In5AlP4Sb2 (Pm)

In5AlP4Sb2 was modelled from In5GaP4Sb2 (Pm; itself made from InP by substitution) by replacing Ga by Al.

VASP relaxed the cell in r2SCAN, with PBE PAW potentials (Al, P, In_d, Sb), a 520 eV cutoff, Gaussian smearing of 0.02 eV. That geometry also served for the hybrid HSE06 (VASP). A copy was also relaxed with PBEsol (VASP) and the machine-learned potential PET-OMAD-S.

Computing times, on virtual CPUs of a shared Intel Xeon server
Method | k-points | One run
r2SCAN (VASP) | 4×6×3 | 4.4 min on 4 CPUs
PBEsol (VASP) | 4×6×3 | 3.2 min on 2 CPUs
SCAN (VASP) | 4×6×3 | 16 min on 2 CPUs
r2SCANh (VASP) | 2×3×2 | 3.2 min on 16 CPUs
HSE06 (VASP) | 2×4×2 | 7.4 min on 16 CPUs
PET-OMAD-S | n/a | under 1 s on 1 CPU
One run is the wall time to compute the 12-atom cell from scratch, at fixed geometry with those k-points, plus any analysis of its bands, orbitals and charges, which differs between methods. Semilocal runs correct the energies, forces and stresses of HSE06 (VASP) for a coarse k-mesh, and a single run's time leaves them out.

Spin-orbit coupling is left out of the properties listed below, though the crystal holds Sb. The formation energy's elemental references include orthorhombic P. The HSE06 k-mesh is coarse, which can put its gap about 0.1 eV off.

Property | r2SCAN | HSE06 | PBEsol | PET-OMAD-S
Band gap (eV) | 0.08 | 0.41 | 0.00 | n/a
Formation energy (eV/atom) | −0.311 | n/a | −0.149 | −0.153
Volume per atom (Å³) | 27.76 | n/a | 27.42 | 27.35
Bulk modulus (GPa) | n/a | n/a | n/a | 57

The r2SCAN gap is so narrow that the bands may be crossed or inverted.

At 0 K, PET-OMAD-S finds no imaginary vibration in a supercell of 24 atoms.

The crystal is monoclinic, Pm (No. 6), with a = 7.417 Å, b = 4.285 Å, c = 10.485 Å, β = 90.0°. Its sites are P 1b (0.498, 1/2, 0.7553), 1a (0.002, 0, 0.7623), 1a (0.666, 0, 0.0728), 1b (0.167, 1/2, 0.0863); Al 1b (0.168, 1/2, 0.3123); In 1a (0.002, 0, 0.0063), 1b (0.498, 1/2, 0.0002), 1a (0.332, 0, 0.6787), 1b (0.835, 1/2, 0.6853), 1a (0.666, 0, 0.3152); Sb 1b (0.847, 1/2, 0.4163), 1a (0.320, 0, 0.4091). Al has 1 P at 2.37 and 3 Sb at 2.61 to 2.63 Å.